Relaxed structures: Ca2MoO5

In Ca2MoO5 at 6 GPa, every Ca atom was replaced by Zn or Sr. Each began in the structure of Ca2MoO5, and the atoms and the lattice relaxed at 6 GPa within its symmetry.

Ca2MoO5 (C2), at 6 GPa, relaxed in LDA (Quantum ESPRESSO):
{"group": "C2", "cell": {"a": 9.931, "b": 4.096, "c": 6.313, "beta": 123.85}, "sites": [["Ca", "4c", 0.1965, 0.0057, 0.7379], ["Mo", "2a", 0, 0.0547, 0], ["O", "2a", 0, 0.4916, 0], ["O", "4c", 0.0495, 0.9668, 0.3231], ["O", "4c", 0.2201, 0.0046, 0.1238]]}

Zn2MoO5 (C2), at 6 GPa, relaxed in HSE06 (our DFT code):
{"group": "C2", "cell": {"a": 10.035, "b": 3.809, "c": 6.119, "beta": 126.98}, "sites": [["Mo", "2a", 0, 0.9474, 0], ["O", "2a", 0, 0.4925, 0], ["O", "4c", 0.0578, 0.0089, 0.7682], ["O", "4c", 0.2292, 0.0131, 0.3126], ["Zn", "4c", 0.1759, 0.0079, 0.6099]]}

Zn2MoO5 (C2), at 6 GPa, relaxed in PBEsol (our DFT code):
{"group": "C2", "cell": {"a": 9.951, "b": 3.808, "c": 6.121, "beta": 127.35}, "sites": [["Mo", "2a", 0, 0.95, 0], ["O", "2a", 0, 0.4878, 0], ["O", "4c", 0.0632, 0.0058, 0.7722], ["O", "4c", 0.2332, 0.015, 0.3212], ["Zn", "4c", 0.1755, 0.0101, 0.607]]}

Zn2MoO5 (C2), at 6 GPa, relaxed in r2SCAN (our DFT code):
{"group": "C2", "cell": {"a": 9.933, "b": 3.829, "c": 6.137, "beta": 127.46}, "sites": [["Mo", "2a", 0, 0.9487, 0], ["O", "2a", 0, 0.4909, 0], ["O", "4c", 0.0619, 0.0087, 0.7713], ["O", "4c", 0.2337, 0.0134, 0.3208], ["Zn", "4c", 0.1763, 0.008, 0.6087]]}

Sr2MoO5 (C2), at 6 GPa, relaxed in HSE06 (our DFT code):
{"group": "C2", "cell": {"a": 10.429, "b": 4.481, "c": 6.459, "beta": 122.55}, "sites": [["Mo", "2a", 0, 0.0665, 0], ["O", "2a", 0, 0.4581, 0], ["O", "4c", 0.0411, 0.9527, 0.3027], ["O", "4c", 0.2084, 0.0174, 0.1217], ["Sr", "4c", 0.2048, 0.0178, 0.7346]]}

Sr2MoO5 (C2), at 6 GPa, relaxed in PBEsol (our DFT code):
{"group": "C2", "cell": {"a": 10.273, "b": 4.377, "c": 6.49, "beta": 121.93}, "sites": [["Mo", "2a", 0, 0.0624, 0], ["O", "2a", 0, 0.4688, 0], ["O", "4c", 0.0443, 0.9512, 0.3062], ["O", "4c", 0.2106, 0.0163, 0.1148], ["Sr", "4c", 0.204, 0.0171, 0.7313]]}

Sr2MoO5 (C2), at 6 GPa, relaxed in r2SCAN (our DFT code):
{"group": "C2", "cell": {"a": 10.324, "b": 4.447, "c": 6.501, "beta": 122.04}, "sites": [["Mo", "2a", 0, 0.0637, 0], ["O", "2a", 0, 0.4628, 0], ["O", "4c", 0.0435, 0.9479, 0.3039], ["O", "4c", 0.2103, 0.0189, 0.1165], ["Sr", "4c", 0.2054, 0.0201, 0.7314]]}

Sr2MoO5 (C2), at 6 GPa, relaxed in LDA (Quantum ESPRESSO):
{"group": "C2", "cell": {"a": 10.076, "b": 4.239, "c": 6.499, "beta": 121.23}, "sites": [["Mo", "2a", 0, 0.0567, 0], ["O", "2a", 0, 0.478, 0], ["O", "4c", 0.048, 0.9504, 0.3078], ["O", "4c", 0.211, 0.0155, 0.1057], ["Sr", "4c", 0.2032, 0.0169, 0.7265]]}
